Relaxed structures: Mn5Al8

In Mn5Al8, one Al atom in 16 (next to 7 Al and 5 Mn) was replaced by Li or Sb. All runs used one cell of 26 atoms, in which the atoms and the lattice relaxed.

Li substituting for Al (next to 7 Al and 5 Mn) in Mn5Al8 (R3m), 1 in 16, spin-polarized, relaxed in PBEsol (doubtful):
26
Lattice="0.0109 0.058 -7.6019 -6.2173 -3.635 -2.4976 0.0211 7.2978 -2.5889" pbc="T T T"
Mn -4.864 4.483 -11.022
Mn -6.191 -1.172 -9.709
Al -3.954 2.406 -9.713
Al -3.887 -0.549 -8.971
Li -1.493 3.767 -8.976
Al -6.182 1.089 -8.702
Mn 0.022 5.856 -8.565
Mn -2.132 1.207 -8.343
Mn -2.081 -1.128 -7.237
Al -2.187 6.019 -7.233
Al -4.819 2.889 -7.06
Al -6.204 -3.594 -6.597
Al -2.282 3.104 -6.502
Al -3.767 0.554 -6.421
Al -4.001 -2.291 -6.076
Mn -1.301 0.821 -5.923
Mn -4.051 4.924 -5.871
Mn -6.185 1.222 -5.822
Mn -6.179 3.671 -5.108
Mn -4.072 2.426 -4.717
Al 0.009 2.666 -4.641
Al -1.346 6.468 -4.581
Al -4.799 0.105 -3.876
Al -2.411 4.155 -3.893
Al -2.2 1.301 -3.562
Al -0.047 1.641 -1.947

Sb substituting for Al (next to 7 Al and 5 Mn) in Mn5Al8 (R3m), 1 in 16, spin-polarized, relaxed in PBEsol:
26
Lattice="-0.0173 -0.0263 -7.6552 -6.2842 -3.6112 -2.5781 -0.0194 7.2196 -2.527" pbc="T T T"
Mn -6.316 3.574 -12.745
Mn -6.309 2.063 -11.064
Mn -5.002 4.34 -11.077
Mn -6.284 -1.176 -9.822
Al -4.113 2.254 -9.808
Al -3.947 -0.613 -9.06
Sb -1.485 3.653 -9.087
Mn -2.197 1.249 -8.454
Mn -2.183 -1.236 -7.269
Al -4.905 2.809 -7.063
Al -3.806 0.516 -6.516
Al -2.367 2.97 -6.427
Al -4.114 -2.289 -6.148
Al -0.041 4.648 -6.071
Mn -1.316 0.724 -5.991
Mn -6.294 1.097 -5.912
Al -2.273 -1.279 -4.663
Mn -4.17 2.387 -4.716
Al -0.018 2.552 -4.672
Al -6.245 -2.108 -4.527
Al -0.015 -0.016 -4.115
Al -4.784 0.061 -3.974
Al -2.532 4.172 -4.022
Al -2.25 1.268 -3.618
Mn -4.117 -2.367 -3.359
Al -1.357 -0.766 -1.923
